Relaxed structures: Ba2BiNbO6

In Ba2BiNbO6, one Bi atom in 4 was replaced by Zn, Sn or Sb. All runs used one cell of 40 atoms, in which the atoms and the lattice relaxed.

Ba2BiNbO6 (C2/m), relaxed in r2SCAN:
{"group": "C2/m", "cell": {"a": 10.46, "b": 6.044, "c": 6.111, "beta": 125.28}, "sites": [["Ba", "4i", 0.2488, 0, 0.744], ["Bi", "2a", 0, 0, 0], ["Nb", "2d", 0, 0.5, 0.5], ["O", "4i", 0.229, 0.5, 0.7936], ["O", "8j", 0.0352, 0.2675, 0.3075]]}

Ba2BiNbO6 (C2/m), relaxed in r2SCAN+SOC:
{"group": "C2/m", "cell": {"a": 10.462, "b": 6.045, "c": 6.115, "beta": 125.28}, "sites": [["Ba", "4i", 0.2488, 0, 0.7439], ["Bi", "2a", 0, 0, 0], ["Nb", "2d", 0, 0.5, 0.5], ["O", "4i", 0.2287, 0.5, 0.7943], ["O", "8j", 0.0357, 0.2677, 0.3084]]}

Zn substituting for Bi in Ba2BiNbO6 (C2/m), 1 in 4, relaxed in r2SCAN:
{"group": "C2/m", "cell": {"a": 12.057, "b": 11.988, "c": 10.346, "beta": 125.62}, "sites": [["Ba", "4i", 0.1171, 0, 0.7584], ["Ba", "4i", 0.1426, 0.5, 0.7626], ["Ba", "8j", 0.1211, 0.2395, 0.2405], ["Bi", "2b", 0, 0.5, 0], ["Bi", "4h", 0, 0.2532, 0.5], ["Nb", "4e", 0.25, 0.25, 0], ["Nb", "4i", 0.2496, 0.5, 0.5025], ["O", "4i", 0.1051, 0.5, 0.274], ["O", "4i", 0.115, 0, 0.2552], ["O", "8j", 0.1092, 0.2612, 0.7665], ["O", "8j", 0.1367, 0.1318, 0.0093], ["O", "8j", 0.1444, 0.1164, 0.515], ["O", "8j", 0.1477, 0.3819, 0.5332], ["O", "8j", 0.154, 0.3662, 0.037], ["Zn", "2a", 0, 0, 0]]}

Zn substituting for Bi in Ba2BiNbO6 (C2/m), 1 in 4, relaxed in PBEsol:
{"group": "C2/m", "cell": {"a": 12.001, "b": 11.913, "c": 10.271, "beta": 125.6}, "sites": [["Ba", "4i", 0.1172, 0, 0.7579], ["Ba", "4i", 0.1448, 0.5, 0.7637], ["Ba", "8j", 0.1212, 0.2387, 0.2401], ["Bi", "2b", 0, 0.5, 0], ["Bi", "4h", 0, 0.2528, 0.5], ["Nb", "4e", 0.25, 0.25, 0], ["Nb", "4i", 0.249, 0.5, 0.5018], ["O", "4i", 0.0996, 0.5, 0.2738], ["O", "4i", 0.1114, 0, 0.2553], ["O", "8j", 0.1047, 0.264, 0.7672], ["O", "8j", 0.1375, 0.1316, 0.0115], ["O", "8j", 0.1466, 0.1165, 0.5209], ["O", "8j", 0.1519, 0.3817, 0.539], ["O", "8j", 0.1583, 0.3664, 0.045], ["Zn", "2a", 0, 0, 0]]}

Zn substituting for Bi in Ba2BiNbO6 (C2/m), 1 in 4, relaxed in r2SCAN+SOC:
{"group": "C2/m", "cell": {"a": 12.07, "b": 11.993, "c": 10.344, "beta": 125.67}, "sites": [["Ba", "4i", 0.1202, 0, 0.763], ["Ba", "4i", 0.1415, 0.5, 0.7582], ["Ba", "8j", 0.1194, 0.2395, 0.2407], ["Bi", "2b", 0, 0.5, 0], ["Bi", "4h", 0, 0.2453, 0.5], ["Nb", "4e", 0.25, 0.25, 0], ["Nb", "4i", 0.2471, 0, 0.4977], ["O", "4i", 0.1393, 0, 0.2551], ["O", "4i", 0.1705, 0.5, 0.2741], ["O", "8j", 0.1127, 0.1181, 0.4663], ["O", "8j", 0.1162, 0.3662, 0.9608], ["O", "8j", 0.1278, 0.132, 0.9915], ["O", "8j", 0.1313, 0.3836, 0.4848], ["O", "8j", 0.1583, 0.2374, 0.7667], ["Zn", "2a", 0, 0, 0]]}

Sn substituting for Bi in Ba2BiNbO6 (C2/m), 1 in 4, relaxed in r2SCAN:
{"group": "C2/m", "cell": {"a": 12.172, "b": 12.049, "c": 10.43, "beta": 125.44}, "sites": [["Ba", "4i", 0.1223, 0, 0.7508], ["Ba", "4i", 0.1343, 0.5, 0.7558], ["Ba", "8j", 0.126, 0.2455, 0.2489], ["Bi", "2b", 0, 0.5, 0], ["Bi", "4h", 0, 0.2546, 0.5], ["Nb", "4e", 0.25, 0.25, 0], ["Nb", "4i", 0.2469, 0.5, 0.4981], ["O", "4i", 0.1002, 0.5, 0.2714], ["O", "4i", 0.108, 0, 0.262], ["O", "8j", 0.1056, 0.2603, 0.7713], ["O", "8j", 0.1424, 0.1317, 0.0198], ["O", "8j", 0.1487, 0.3836, 0.5363], ["O", "8j", 0.1557, 0.1162, 0.5278], ["O", "8j", 0.1578, 0.3663, 0.0422], ["Sn", "2a", 0, 0, 0]]}

Sn substituting for Bi in Ba2BiNbO6 (C2/m), 1 in 4, relaxed in PBEsol:
{"group": "C2/m", "cell": {"a": 12.108, "b": 11.965, "c": 10.345, "beta": 125.29}, "sites": [["Ba", "4i", 0.1241, 0, 0.7505], ["Ba", "4i", 0.1349, 0.5, 0.756], ["Ba", "8j", 0.1268, 0.246, 0.2489], ["Bi", "2b", 0, 0.5, 0], ["Bi", "4h", 0, 0.2525, 0.5], ["Nb", "4e", 0.25, 0.25, 0], ["Nb", "4i", 0.2481, 0.5, 0.4993], ["O", "4i", 0.0979, 0.5, 0.2726], ["O", "4i", 0.1021, 0, 0.2628], ["O", "8j", 0.1017, 0.2598, 0.7716], ["O", "8j", 0.1458, 0.1315, 0.0259], ["O", "8j", 0.1554, 0.1164, 0.5338], ["O", "8j", 0.1554, 0.3833, 0.5427], ["O", "8j", 0.16, 0.3665, 0.0464], ["Sn", "2a", 0, 0, 0]]}

Sn substituting for Bi in Ba2BiNbO6 (C2/m), 1 in 4, relaxed in r2SCAN+SOC:
{"group": "C2/m", "cell": {"a": 12.206, "b": 12.056, "c": 10.435, "beta": 125.57}, "sites": [["Ba", "4i", 0.1216, 0, 0.7506], ["Ba", "4i", 0.1353, 0.5, 0.7573], ["Ba", "8j", 0.1259, 0.2452, 0.249], ["Bi", "2b", 0, 0.5, 0], ["Bi", "4h", 0, 0.2572, 0.5], ["Nb", "4e", 0.25, 0.25, 0], ["Nb", "4i", 0.2457, 0.5, 0.4971], ["O", "4i", 0.0974, 0.5, 0.271], ["O", "4i", 0.1104, 0, 0.262], ["O", "8j", 0.1053, 0.2634, 0.772], ["O", "8j", 0.1407, 0.1319, 0.0168], ["O", "8j", 0.1457, 0.3835, 0.5366], ["O", "8j", 0.1602, 0.1164, 0.5282], ["O", "8j", 0.1605, 0.3663, 0.0462], ["Sn", "2a", 0, 0, 0]]}

Sb substituting for Bi in Ba2BiNbO6 (C2/m), 1 in 4, relaxed in r2SCAN:
40
Lattice="-3.5963 6.0843 5.0145 -3.5063 -6.0395 5.0238 10.4867 -0.0777 -0.0368" pbc="T T T"
O 1.971 0.177 0.923
Ba 6.991 -0.047 1.25
O 4.331 -1.402 1.346
O -0.547 1.469 1.445
O 4.563 1.407 1.492
O -0.607 -1.727 1.788
Nb 3.432 -0.022 2.499
Nb -1.679 -3.019 2.576
O 2.277 -1.368 3.273
O 2.475 1.43 3.441
O 7.817 1.511 3.394
O 7.763 -1.701 3.609
Ba 5.283 -3.072 3.66
Ba 5.223 3.012 3.715
Ba -0.042 0.055 3.763
O 4.736 -0.158 3.879
O -0.328 3.043 3.854
O -0.358 -3.207 4.121
Bi 1.697 -3.118 4.946
Bi -3.481 -0.063 5.049
Bi 1.604 3.077 4.961
Sb -3.389 -5.857 5.107
O 3.963 -3.392 5.911
O -1.555 -0.037 6.075
Ba -1.824 3.029 6.239
O 3.779 2.993 6.204
Ba -1.756 -2.995 6.33
Ba 3.413 0.106 6.3
O -4.183 -1.724 6.365
O 0.769 1.471 6.456
O 0.962 -1.344 6.719
O -4.448 1.547 6.684
Nb 5.172 -3.096 7.383
Nb -0.077 0.04 7.565
O 4.174 -1.721 8.145
O -1.344 1.519 8.442
O -1.13 -1.298 8.599
O 4.016 1.521 8.699
Ba -3.61 0.001 8.752
O 1.135 0.343 8.978
